Relaxed structures: CaB2SnO6

In CaB2SnO6 at 3 GPa, every B atom was replaced by Al, Ga or La. Each began in the structure of CaB2SnO6, and the atoms and the lattice relaxed at 3 GPa within its symmetry.

CaB2SnO6 (R-3), at 3 GPa, relaxed in LDA (GPAW):
{"group": "R-3", "cell": {"a": 4.808, "c": 15.541}, "sites": [["B", "6c", 0, 0, 0.2406], ["Ca", "3a", 0, 0, 0], ["O", "18f", 0.026, 0.2966, 0.2429], ["Sn", "3b", 0, 0, 0.5]]}

CaB2SnO6 (R-3), at 3 GPa, relaxed in PBEsol+D3(BJ) (SIESTA):
{"group": "R-3", "cell": {"a": 4.856, "c": 15.67}, "sites": [["B", "6c", 0, 0, 0.2407], ["Ca", "3a", 0, 0, 0], ["O", "18f", 0.021, 0.7266, 0.2436], ["Sn", "3b", 0, 0, 0.5]]}

CaAl2SnO6 (R-3), at 3 GPa, relaxed in PBEsol (VASP):
{"group": "R-3", "cell": {"a": 5.054, "c": 16.421}, "sites": [["Al", "6c", 0, 0, 0.1779], ["Ca", "3a", 0, 0, 0], ["O", "18f", 0.0111, 0.36, 0.5623], ["Sn", "3b", 0, 0, 0.5]]}

CaAl2SnO6 (R-3), at 3 GPa, relaxed in PBEsol+D3(BJ) (SIESTA):
{"group": "R-3", "cell": {"a": 5.058, "c": 16.342}, "sites": [["Al", "6c", 0, 0, 0.1777], ["Ca", "3a", 0, 0, 0], ["O", "18f", 0.0118, 0.3624, 0.5632], ["Sn", "3b", 0, 0, 0.5]]}

CaGa2SnO6 (R-3), at 3 GPa, relaxed in PBEsol (VASP):
{"group": "R-3", "cell": {"a": 5.186, "c": 16.278}, "sites": [["Ca", "3a", 0, 0, 0], ["Ga", "6c", 0, 0, 0.1833], ["O", "18f", 0.0028, 0.684, 0.8983], ["Sn", "3b", 0, 0, 0.5]]}

CaGa2SnO6 (R-3), at 3 GPa, relaxed in PBEsol+D3(BJ) (SIESTA):
{"group": "R-3", "cell": {"a": 5.199, "c": 16.161}, "sites": [["Ca", "3a", 0, 0, 0], ["Ga", "6c", 0, 0, 0.1839], ["O", "18f", 0.0034, 0.6859, 0.8994], ["Sn", "3b", 0, 0, 0.5]]}

CaLa2SnO6 (R-3), at 3 GPa, relaxed in PBEsol (VASP):
{"group": "R-3", "cell": {"a": 5.903, "c": 13.912}, "sites": [["Ca", "3a", 0, 0, 0], ["La", "6c", 0, 0, 0.2632], ["O", "18f", 0.0308, 0.4085, 0.2531], ["Sn", "3b", 0, 0, 0.5]]}

CaLa2SnO6 (R-3), at 3 GPa, relaxed in PBEsol+D3(BJ) (SIESTA):
{"group": "R-3", "cell": {"a": 5.888, "c": 13.721}, "sites": [["Ca", "3a", 0, 0, 0], ["La", "6c", 0, 0, 0.2591], ["O", "18f", 0.0256, 0.4082, 0.2531], ["Sn", "3b", 0, 0, 0.5]]}
